Relaxed structures: HfTi3N4

The amount of Pb in HfTi3N4 was varied, by putting it in place of one Ti atom (site 2 of 2) in cells of 32 and 16 atoms. In each cell the atoms and the lattice relaxed.

Pb substituting for Ti (site 2 of 2) in HfTi3N4 (Cmmm), 8.33% Pb, relaxed in r2SCAN:
{"group": "Fmmm", "cell": {"a": 6.269, "b": 12.306, "c": 17.522}, "sites": [["Hf", "8h", 0, 0.243, 0], ["Hf", "8i", 0, 0, 0.2525], ["N", "8i", 0, 0, 0.1327], ["N", "8i", 0, 0, 0.3772], ["N", "16k", 0.25, 0.1278, 0.25], ["N", "16m", 0, 0.2478, 0.1269], ["N", "16o", 0.2248, 0.1292, 0.5], ["Pb", "4a", 0, 0, 0], ["Ti", "4b", 0, 0, 0.5], ["Ti", "8c", 0, 0.25, 0.25], ["Ti", "32p", 0.242, 0.1297, 0.3713]]}

Pb substituting for Ti (site 2 of 2) in HfTi3N4 (Cmmm), 8.33% Pb, relaxed in PBEsol:
{"group": "Fmmm", "cell": {"a": 6.222, "b": 12.223, "c": 17.383}, "sites": [["Hf", "8h", 0, 0.2432, 0], ["Hf", "8i", 0, 0, 0.2526], ["N", "8i", 0, 0, 0.1314], ["N", "8i", 0, 0, 0.3774], ["N", "16k", 0.25, 0.1285, 0.25], ["N", "16m", 0, 0.2477, 0.1273], ["N", "16o", 0.2264, 0.128, 0.5], ["Pb", "4a", 0, 0, 0], ["Ti", "4b", 0, 0, 0.5], ["Ti", "8c", 0, 0.25, 0.25], ["Ti", "32p", 0.242, 0.1296, 0.3715]]}

Pb substituting for Ti (site 2 of 2) in HfTi3N4 (Cmmm), 16.7% Pb, relaxed in r2SCAN:
{"group": "Immm", "cell": {"a": 6.275, "b": 6.353, "c": 8.907}, "sites": [["Hf", "2a", 0, 0, 0], ["Hf", "2d", 0, 0.5, 0], ["N", "4i", 0, 0, 0.2388], ["N", "4j", 0, 0.5, 0.2518], ["N", "8n", 0.2404, 0.2353, 0], ["Pb", "2c", 0, 0, 0.5], ["Ti", "2b", 0, 0.5, 0.5], ["Ti", "8k", 0.25, 0.25, 0.25]]}

Pb substituting for Ti (site 2 of 2) in HfTi3N4 (Cmmm), 16.7% Pb, relaxed in PBEsol:
{"group": "Immm", "cell": {"a": 6.22, "b": 6.318, "c": 8.843}, "sites": [["Hf", "2a", 0, 0, 0], ["Hf", "2d", 0, 0.5, 0], ["N", "4i", 0, 0, 0.2397], ["N", "4j", 0, 0.5, 0.2526], ["N", "8n", 0.2424, 0.235, 0], ["Pb", "2c", 0, 0, 0.5], ["Ti", "2b", 0, 0.5, 0.5], ["Ti", "8k", 0.25, 0.25, 0.25]]}
